Crystal record: HgIn7 (Fm-3m)

HgIn7 was modelled from MgIn7 (Fm-3m) by replacing Mg by Hg.

Method
Structure relaxed by r2SCAN in the program VASP. Also run on that structure: the hybrid HSE06 (VASP). Relaxed separately: PBEsol (VASP) and the machine-learned potential SevenNet-l3i5.

Computing times, on virtual CPUs of a shared Intel Xeon server
Method | k-points | One run
r2SCAN (VASP) | 7×7×7 | not given
r2SCAN (GPAW) | 7×7×7 | 7.9 min on 8 CPUs
PBEsol (VASP) | 7×7×7 | not given
LAK (VASP) | 7×7×7 | not given
HSE06 (VASP) | 6×6×6 | not given
HSE12s (VASP) | 6×6×6 | not given
SevenNet-l3i5 | n/a | under 1 s on 1 CPU
One run is the wall time to compute the 8-atom cell from scratch, at fixed geometry with those k-points, plus any analysis of its bands, orbitals and charges, which differs between methods. HSE06 (VASP) takes its exact exchange from every second k-point along each axis.

HSE06 tends to make a metal's bands too wide and its moments too large, so a GGA is often nearer to measurement. The density of states is a broadened average over interpolated bands, and can be 20% or more from the value at the Fermi level itself.

Properties
Formation energy (eV/atom): r2SCAN gives 0.005, PBEsol gives −0.010, SevenNet-l3i5 gives 0.006
Volume per atom (Å³): r2SCAN gives 25.96, PBEsol gives 25.12, SevenNet-l3i5 gives 27.47
Density of states at E_F (states/eV per atom): r2SCAN gives 0.36, HSE06 gives 0.43, PBEsol gives 0.38

It has no band gap in r2SCAN, and the states at the Fermi level are mainly In p and In s. It has none in HSE06 or HSE12s either. r2SCAN-L in the program VASP has no result, as it failed a test of convergence.

Stability
At 0 K, SevenNet-l3i5 finds it unstable, with imaginary vibration at the zone centre (down to 36i cm⁻¹).

Structure
The crystal is cubic (Fm-3m). Its primitive cell in JSON:
{"lattice_angstrom": [[0.0, 4.7004, 4.7004], [4.7004, 0.0, 4.7004], [4.7004, 4.7004, 0.0]], "species": ["Hg", "In", "In", "In", "In", "In", "In", "In"], "fractional": [[0.0, 0.0, 0.0], [0.5, 0.5, 0.5], [0.5, 0.0, 0.0], [0.5, 0.0, 0.5], [0.0, 0.5, 0.5], [0.0, 0.5, 0.0], [0.5, 0.5, 0.0], [0.0, 0.0, 0.5]]}